Relaxed structures: Ti2NbCu12

Hydrostatic pressure was applied to Ti2NbCu12. The atoms and the lattice relaxed at each pressure.

Ti2NbCu12 (I4/m), relaxed in HSE06:
{"group": "I4/m", "cell": {"a": 5.796, "c": 11.436}, "sites": [["Cu", "8h", 0.0932, 0.7005, 0.5], ["Cu", "16i", 0.0961, 0.6976, 0.1675], ["Nb", "2a", 0, 0, 0], ["Ti", "4e", 0, 0, 0.3327]]}

Ti2NbCu12 (I4/m), at 5 GPa, relaxed in r2SCAN:
{"group": "I4/m", "cell": {"a": 5.669, "c": 11.336}, "sites": [["Cu", "8h", 0.0899, 0.6997, 0.5], ["Cu", "16i", 0.0947, 0.6968, 0.1678], ["Nb", "2a", 0, 0, 0], ["Ti", "4e", 0, 0, 0.3327]]}

Ti2NbCu12 (I4/m), at 5 GPa, relaxed in PBEsol:
{"group": "I4/m", "cell": {"a": 5.655, "c": 11.242}, "sites": [["Cu", "8h", 0.0908, 0.6999, 0.5], ["Cu", "16i", 0.0955, 0.697, 0.1677], ["Nb", "2a", 0, 0, 0], ["Ti", "4e", 0, 0, 0.3327]]}

Ti2NbCu12 (I4/m), at 5 GPa, relaxed in HSE06:
{"group": "I4/m", "cell": {"a": 5.725, "c": 11.347}, "sites": [["Cu", "8h", 0.0922, 0.7003, 0.5], ["Cu", "16i", 0.096, 0.6973, 0.1676], ["Nb", "2a", 0, 0, 0], ["Ti", "4e", 0, 0, 0.3326]]}

Ti2NbCu12 (I4/m), at 10 GPa, relaxed in r2SCAN:
{"group": "I4/m", "cell": {"a": 5.62, "c": 11.248}, "sites": [["Cu", "8h", 0.0896, 0.6996, 0.5], ["Cu", "16i", 0.0949, 0.6966, 0.1678], ["Nb", "2a", 0, 0, 0], ["Ti", "4e", 0, 0, 0.3327]]}

Ti2NbCu12 (I4/m), at 10 GPa, relaxed in PBEsol:
{"group": "I4/m", "cell": {"a": 5.607, "c": 11.156}, "sites": [["Cu", "8h", 0.0905, 0.6998, 0.5], ["Cu", "16i", 0.0957, 0.6968, 0.1678], ["Nb", "2a", 0, 0, 0], ["Ti", "4e", 0, 0, 0.3326]]}

Ti2NbCu12 (I4/m), at 10 GPa, relaxed in HSE06:
{"group": "I4/m", "cell": {"a": 5.664, "c": 11.27}, "sites": [["Cu", "8h", 0.0915, 0.7001, 0.5], ["Cu", "16i", 0.0959, 0.697, 0.1676], ["Nb", "2a", 0, 0, 0], ["Ti", "4e", 0, 0, 0.3326]]}

Ti2NbCu12 (I4/m), at 15 GPa, relaxed in r2SCAN:
{"group": "I4/m", "cell": {"a": 5.576, "c": 11.168}, "sites": [["Cu", "8h", 0.0893, 0.6995, 0.5], ["Cu", "16i", 0.0952, 0.6964, 0.1679], ["Nb", "2a", 0, 0, 0], ["Ti", "4e", 0, 0, 0.3327]]}

Ti2NbCu12 (I4/m), at 15 GPa, relaxed in PBEsol:
{"group": "I4/m", "cell": {"a": 5.564, "c": 11.079}, "sites": [["Cu", "8h", 0.0902, 0.6997, 0.5], ["Cu", "16i", 0.096, 0.6966, 0.1678], ["Nb", "2a", 0, 0, 0], ["Ti", "4e", 0, 0, 0.3326]]}

Ti2NbCu12 (I4/m), at 15 GPa, relaxed in HSE06:
{"group": "I4/m", "cell": {"a": 5.612, "c": 11.196}, "sites": [["Cu", "8h", 0.0911, 0.7, 0.5], ["Cu", "16i", 0.096, 0.6968, 0.1677], ["Nb", "2a", 0, 0, 0], ["Ti", "4e", 0, 0, 0.3326]]}
